Crystal record: Nb2SeTe3 (P3m1)

Nb2SeTe3 was built from Mo2SeTe3 (P3m1) by replacing Mo by Nb.

Method
PBE+D3(BJ): plane-wave DFT (our DFT code), gave the structure
r2SCAN+D3(BJ): meta-GGA DFT (our DFT code), relaxed for itself
PBE+rVV10L: plane-wave DFT (VASP), relaxed for itself

Computing times, on virtual CPUs of a shared Intel Xeon (Granite Rapids) server
Method | k-points | One run
PBE+D3(BJ) (our DFT code) | 12×12×3 | 94 s on 1 CPU
PBE+rVV10L (VASP) | 12×12×3 | not given
r2SCAN+D3(BJ) (our DFT code) | 12×12×3 | 1.9 min on 1 CPU
HSE06 (our DFT code) | 7×7×2 | 2.8 min on 2 CPUs
One run is the wall time to compute the 6-atom cell from scratch, at fixed geometry with those k-points, plus any analysis of its bands, orbitals and charges, which differs between methods.

The density of states is a broadened average over interpolated bands, and can be 20% or more from the value at the Fermi level itself.

Structure
The crystal is trigonal (P3m1). Its primitive cell in JSON:
{"lattice_angstrom": [[3.5652, 0.0, 0.0], [-1.7826, 3.0875, 0.0], [0.0, 0.0, 13.3577]], "species": ["Se", "Nb", "Nb", "Te", "Te", "Te"], "fractional": [[0.0, 0.0, 0.1202], [0.0, 0.0, 0.7528], [0.6667, 0.3333, 0.239], [0.6667, 0.3333, 0.8938], [0.6667, 0.3333, 0.613], [0.0, 0.0, 0.3812]]}

Properties
Formation energy (eV/atom): PBE+D3(BJ) gives −0.524, r2SCAN+D3(BJ) gives −0.623, PBE+rVV10L gives −0.532
Volume per atom (Å³): PBE+D3(BJ) gives 24.51, r2SCAN+D3(BJ) gives 26.00, PBE+rVV10L gives 25.79
Bulk modulus (GPa): PBE+D3(BJ) gives 43
Density of states at E_F (states/eV per atom): PBE+D3(BJ) gives 1.04, r2SCAN+D3(BJ) gives 0.98, PBE+rVV10L gives 1.06
Shear modulus (GPa): PBE+D3(BJ) gives 15
Highest phonon at Γ (cm⁻¹): PBE+D3(BJ) gives 270

It has no band gap in PBE+D3(BJ), and the states at the Fermi level are mainly Nb d and Te p.

Stability
At 0 K, PBE+D3(BJ) finds no imaginary vibration at the zone centre.